Relaxed structures: TaW

In TaW, every W atom was replaced by Nb or Mo. Each began in the structure of TaW, and the atoms and the lattice relaxed within its symmetry.

TaW (Cmme), relaxed in AM05 (VASP):
{"group": "Cmme", "cell": {"a": 3.198, "b": 4.569, "c": 9.024}, "sites": [["Ta", "4g", 0, 0.25, 0.8692], ["W", "4g", 0, 0.25, 0.3805]]}

TaW (Cmme), relaxed in r2SCAN+SOC (our DFT code):
{"group": "Cmme", "cell": {"a": 3.219, "b": 4.609, "c": 9.081}, "sites": [["Ta", "4g", 0, 0.25, 0.8691], ["W", "4g", 0, 0.25, 0.3808]]}

TaW (Cmme), relaxed in MS-PBEl (VASP):
{"group": "Cmme", "cell": {"a": 3.205, "b": 4.581, "c": 9.053}, "sites": [["Ta", "4g", 0, 0.25, 0.8691], ["W", "4g", 0, 0.25, 0.3805]]}

TaW (Cmme), relaxed in HSE06 (our DFT code):
{"group": "Cmme", "cell": {"a": 3.221, "b": 4.626, "c": 9.025}, "sites": [["Ta", "4g", 0, 0.25, 0.8688], ["W", "4g", 0, 0.25, 0.3809]]}

TaW (Cmme), relaxed in HSEsol (our DFT code):
{"group": "Cmme", "cell": {"a": 3.204, "b": 4.58, "c": 8.981}, "sites": [["Ta", "4g", 0, 0.25, 0.8691], ["W", "4g", 0, 0.25, 0.3807]]}

TaNb (Cmme), relaxed in r2SCAN (our DFT code):
{"group": "Cmme", "cell": {"a": 3.307, "b": 4.671, "c": 9.343}, "sites": [["Nb", "4g", 0, 0.25, 0.3744], ["Ta", "4g", 0, 0.25, 0.8757]]}

TaNb (Cmme), relaxed in PBEsol (our DFT code):
{"group": "Cmme", "cell": {"a": 3.278, "b": 4.619, "c": 9.289}, "sites": [["Nb", "4g", 0, 0.25, 0.3745], ["Ta", "4g", 0, 0.25, 0.8756]]}

TaNb (Cmme), relaxed in AM05 (VASP):
{"group": "Cmme", "cell": {"a": 3.274, "b": 4.612, "c": 9.275}, "sites": [["Nb", "4g", 0, 0.25, 0.3746], ["Ta", "4g", 0, 0.25, 0.8754]]}

TaNb (Cmme), relaxed in r2SCAN+SOC (our DFT code):
{"group": "Cmme", "cell": {"a": 3.305, "b": 4.674, "c": 9.341}, "sites": [["Nb", "4g", 0, 0.25, 0.3743], ["Ta", "4g", 0, 0.25, 0.8757]]}

TaNb (Cmme), relaxed in MS-PBEl (VASP):
{"group": "Cmme", "cell": {"a": 3.29, "b": 4.635, "c": 9.329}, "sites": [["Nb", "4g", 0, 0.25, 0.3736], ["Ta", "4g", 0, 0.25, 0.8763]]}

TaNb (Cmme), relaxed in HSE06 (our DFT code):
{"group": "Cmme", "cell": {"a": 3.315, "b": 4.636, "c": 9.358}, "sites": [["Nb", "4g", 0, 0.25, 0.3745], ["Ta", "4g", 0, 0.25, 0.8751]]}

TaNb (Cmme), relaxed in HSEsol (our DFT code):
{"group": "Cmme", "cell": {"a": 3.288, "b": 4.605, "c": 9.295}, "sites": [["Nb", "4g", 0, 0.25, 0.3745], ["Ta", "4g", 0, 0.25, 0.8752]]}

TaMo (Cmme), relaxed in r2SCAN (our DFT code):
{"group": "Cmme", "cell": {"a": 3.214, "b": 4.635, "c": 8.985}, "sites": [["Mo", "4g", 0, 0.25, 0.3814], ["Ta", "4g", 0, 0.25, 0.8676]]}

TaMo (Cmme), relaxed in PBEsol (our DFT code):
{"group": "Cmme", "cell": {"a": 3.191, "b": 4.595, "c": 8.945}, "sites": [["Mo", "4g", 0, 0.25, 0.3814], ["Ta", "4g", 0, 0.25, 0.8677]]}

TaMo (Cmme), relaxed in AM05 (VASP):
{"group": "Cmme", "cell": {"a": 3.189, "b": 4.59, "c": 8.935}, "sites": [["Mo", "4g", 0, 0.25, 0.3813], ["Ta", "4g", 0, 0.25, 0.8677]]}

TaMo (Cmme), relaxed in r2SCAN+SOC (our DFT code):
{"group": "Cmme", "cell": {"a": 3.213, "b": 4.637, "c": 8.981}, "sites": [["Mo", "4g", 0, 0.25, 0.3813], ["Ta", "4g", 0, 0.25, 0.8677]]}

TaMo (Cmme), relaxed in MS-PBEl (VASP):
{"group": "Cmme", "cell": {"a": 3.202, "b": 4.606, "c": 8.988}, "sites": [["Mo", "4g", 0, 0.25, 0.3809], ["Ta", "4g", 0, 0.25, 0.8682]]}

TaMo (Cmme), relaxed in HSE06 (our DFT code):
{"group": "Cmme", "cell": {"a": 3.204, "b": 4.63, "c": 8.961}, "sites": [["Mo", "4g", 0, 0.25, 0.382], ["Ta", "4g", 0, 0.25, 0.867]]}

TaMo (Cmme), relaxed in HSEsol (our DFT code):
{"group": "Cmme", "cell": {"a": 3.182, "b": 4.595, "c": 8.909}, "sites": [["Mo", "4g", 0, 0.25, 0.3819], ["Ta", "4g", 0, 0.25, 0.8672]]}

TaNb (Cmme), held on the lattice of TaW, relaxed in r2SCAN (our DFT code):
{"group": "Cmme", "cell": {"a": 3.221, "b": 4.613, "c": 9.065}, "sites": [["Nb", "4g", 0, 0.25, 0.3754], ["Ta", "4g", 0, 0.25, 0.8749]]}

TaNb (Cmme), held on the lattice of TaW, relaxed in PBEsol (our DFT code):
{"group": "Cmme", "cell": {"a": 3.201, "b": 4.576, "c": 9.034}, "sites": [["Nb", "4g", 0, 0.25, 0.3755], ["Ta", "4g", 0, 0.25, 0.8748]]}

TaNb (Cmme), held on the lattice of TaW, relaxed in AM05 (VASP):
{"group": "Cmme", "cell": {"a": 3.198, "b": 4.569, "c": 9.024}, "sites": [["Nb", "4g", 0, 0.25, 0.3756], ["Ta", "4g", 0, 0.25, 0.8747]]}

TaNb (Cmme), held on the lattice of TaW, relaxed in r2SCAN+SOC (our DFT code):
{"group": "Cmme", "cell": {"a": 3.219, "b": 4.609, "c": 9.081}, "sites": [["Nb", "4g", 0, 0.25, 0.3752], ["Ta", "4g", 0, 0.25, 0.875]]}

TaNb (Cmme), held on the lattice of TaW, relaxed in MS-PBEl (VASP):
{"group": "Cmme", "cell": {"a": 3.205, "b": 4.581, "c": 9.053}, "sites": [["Nb", "4g", 0, 0.25, 0.3747], ["Ta", "4g", 0, 0.25, 0.8755]]}

TaNb (Cmme), held on the lattice of TaW, relaxed in HSE06 (our DFT code):
{"group": "Cmme", "cell": {"a": 3.221, "b": 4.627, "c": 9.026}, "sites": [["Nb", "4g", 0, 0.25, 0.3771], ["Ta", "4g", 0, 0.25, 0.8734]]}

TaNb (Cmme), held on the lattice of TaW, relaxed in HSEsol (our DFT code):
{"group": "Cmme", "cell": {"a": 3.204, "b": 4.58, "c": 8.982}, "sites": [["Nb", "4g", 0, 0.25, 0.3771], ["Ta", "4g", 0, 0.25, 0.8737]]}
